Relaxed structures: BAsO4

Films of BAsO4 with (100) faces were cut to different thicknesses. Each has the bulk's composition, and bare surfaces. The in-plane lattice was held at the bulk's, and all atoms relaxed.

The (100) surface of BAsO4 (I-4), 4.6 Å film, relaxed in PBE:
12
Lattice="4.5774 0 0 0 6.8624 0 0 0 17.3375" pbc="T T F"
As 4.328 4.783 7.127
O 2.737 4.189 7.557
O 4.233 6.489 7.601
O 1.204 2.351 7.916
O 1.581 1.036 8.472
B 1.995 3.454 8.539
B 0.294 0.023 8.799
O 0.708 4.468 8.865
O 1.085 5.782 9.422
O 2.634 3.058 9.737
O 4.129 0.757 9.78
As 2.539 1.352 10.211

The (100) surface of BAsO4 (I-4), 6.9 Å film, relaxed in PBE:
18
Lattice="4.5774 0 0 0 6.8624 0 0 0 19.6262" pbc="T T F"
O 2.602 3.347 6.233
O 2.927 4.604 7.005
As 0.179 5.226 7.351
B 2.161 3.355 7.615
O 0.863 3.71 8.028
O 2.905 2.496 8.487
O 3.955 5.895 8.769
O 1.03 0.679 9.127
As 2.289 1.596 9.813
B 0 6.688 9.813
O 3.548 0.679 10.5
O 0.622 5.895 10.858
O 1.672 2.496 11.139
O 3.715 3.71 11.598
B 2.416 3.355 12.011
As 4.399 5.226 12.276
O 1.65 4.604 12.622
O 1.976 3.347 13.394
